Relaxed structures: Ti3Mo2Co

In Ti3Mo2Co, a fraction x of the Ti atoms was replaced by Nb. Every composition used one cell of 12 atoms with 6 of these sites, and the atoms and the lattice relaxed.

Ti3Mo2Co (P4/mmm), spin-polarized, relaxed in PBEsol:
{"group": "P4/mmm", "cell": {"a": 3.062, "c": 9.234}, "sites": [["Co", "1d", 0.5, 0.5, 0.5], ["Mo", "2h", 0.5, 0.5, 0.1721], ["Ti", "1a", 0, 0, 0], ["Ti", "2g", 0, 0, 0.343]]}

Ti3Mo2Co (P4/mmm), spin-polarized, relaxed in r2SCAN+rVV10:
{"group": "P4/mmm", "cell": {"a": 3.087, "c": 9.314}, "sites": [["Co", "1d", 0.5, 0.5, 0.5], ["Mo", "2h", 0.5, 0.5, 0.1715], ["Ti", "1a", 0, 0, 0], ["Ti", "2g", 0, 0, 0.3421]]}

Ti5NbMo4Co2 (I4/mmm), spin-polarized, relaxed in PBEsol:
{"group": "I4/mmm", "cell": {"a": 4.361, "c": 18.477}, "sites": [["Co", "4d", 0, 0.5, 0.25], ["Mo", "8g", 0, 0.5, 0.0869], ["Nb", "2a", 0, 0, 0], ["Ti", "2b", 0, 0, 0.5], ["Ti", "4e", 0, 0, 0.1732], ["Ti", "4e", 0, 0, 0.3295]]}

Ti5NbMo4Co2 (I4/mmm), spin-polarized, relaxed in r2SCAN+rVV10:
{"group": "I4/mmm", "cell": {"a": 4.395, "c": 18.627}, "sites": [["Co", "4d", 0, 0.5, 0.25], ["Mo", "8g", 0, 0.5, 0.0864], ["Nb", "2a", 0, 0, 0], ["Ti", "2b", 0, 0, 0.5], ["Ti", "4e", 0, 0, 0.1728], ["Ti", "4e", 0, 0, 0.33]]}

TiNb2Mo2Co (I4/mmm), relaxed in PBEsol:
{"group": "I4/mmm", "cell": {"a": 4.442, "c": 18.487}, "sites": [["Co", "4d", 0, 0.5, 0.25], ["Mo", "8g", 0, 0.5, 0.0876], ["Nb", "2a", 0, 0, 0], ["Nb", "2b", 0, 0, 0.5], ["Nb", "4e", 0, 0, 0.328], ["Ti", "4e", 0, 0, 0.1709]]}

TiNb2Mo2Co (I4/mmm), relaxed in r2SCAN+rVV10:
{"group": "I4/mmm", "cell": {"a": 4.459, "c": 18.613}, "sites": [["Co", "4d", 0, 0.5, 0.25], ["Mo", "8g", 0, 0.5, 0.0876], ["Nb", "2a", 0, 0, 0], ["Nb", "2b", 0, 0, 0.5], ["Nb", "4e", 0, 0, 0.3282], ["Ti", "4e", 0, 0, 0.171]]}

TiNb2Mo2Co (I4/mmm), relaxed in HSE06:
{"group": "I4/mmm", "cell": {"a": 4.444, "c": 18.716}, "sites": [["Co", "4d", 0, 0.5, 0.25], ["Mo", "8g", 0, 0.5, 0.0875], ["Nb", "2a", 0, 0, 0], ["Nb", "2b", 0, 0, 0.5], ["Nb", "4e", 0, 0, 0.3302], ["Ti", "4e", 0, 0, 0.1692]]}

TiNb5Mo4Co2 (I4mm), relaxed in PBEsol:
{"group": "I4mm", "cell": {"a": 4.465, "c": 18.509}, "sites": [["Co", "4b", 0, 0.5, 0.2501], ["Mo", "4b", 0, 0.5, 0.0878], ["Mo", "4b", 0, 0.5, 0.413], ["Nb", "2a", 0, 0, 0.0007], ["Nb", "2a", 0, 0, 0.3279], ["Nb", "2a", 0, 0, 0.5002], ["Nb", "2a", 0, 0, 0.6704], ["Nb", "2a", 0, 0, 0.8291], ["Ti", "2a", 0, 0, 0.17]]}

TiNb5Mo4Co2 (I4mm), relaxed in r2SCAN+rVV10:
{"group": "I4mm", "cell": {"a": 4.483, "c": 18.635}, "sites": [["Co", "4b", 0, 0.5, 0.2501], ["Mo", "4b", 0, 0.5, 0.0878], ["Mo", "4b", 0, 0.5, 0.4129], ["Nb", "2a", 0, 0, 0.0007], ["Nb", "2a", 0, 0, 0.328], ["Nb", "2a", 0, 0, 0.5002], ["Nb", "2a", 0, 0, 0.6703], ["Nb", "2a", 0, 0, 0.8292], ["Ti", "2a", 0, 0, 0.17]]}

TiNb5Mo4Co2 (I4mm), relaxed in HSE06:
{"group": "I4mm", "cell": {"a": 4.47, "c": 18.685}, "sites": [["Co", "4b", 0, 0.5, 0.2503], ["Mo", "4b", 0, 0.5, 0.0878], ["Mo", "4b", 0, 0.5, 0.4126], ["Nb", "2a", 0, 0, 0.0008], ["Nb", "2a", 0, 0, 0.3296], ["Nb", "2a", 0, 0, 0.5002], ["Nb", "2a", 0, 0, 0.6687], ["Nb", "2a", 0, 0, 0.8306], ["Ti", "2a", 0, 0, 0.1687]]}

Nb3Mo2Co (P4/mmm), relaxed in PBEsol:
{"group": "P4/mmm", "cell": {"a": 3.171, "c": 9.263}, "sites": [["Co", "1d", 0.5, 0.5, 0.5], ["Mo", "2h", 0.5, 0.5, 0.1746], ["Nb", "1a", 0, 0, 0], ["Nb", "2g", 0, 0, 0.3406]]}

Nb3Mo2Co (P4/mmm), relaxed in r2SCAN+rVV10:
{"group": "P4/mmm", "cell": {"a": 3.185, "c": 9.322}, "sites": [["Co", "1d", 0.5, 0.5, 0.5], ["Mo", "2h", 0.5, 0.5, 0.1748], ["Nb", "1a", 0, 0, 0], ["Nb", "2g", 0, 0, 0.3405]]}

Nb3Mo2Co (P4/mmm), relaxed in HSE06:
{"group": "P4/mmm", "cell": {"a": 3.179, "c": 9.323}, "sites": [["Co", "1d", 0.5, 0.5, 0.5], ["Mo", "2h", 0.5, 0.5, 0.1751], ["Nb", "1a", 0, 0, 0], ["Nb", "2g", 0, 0, 0.338]]}
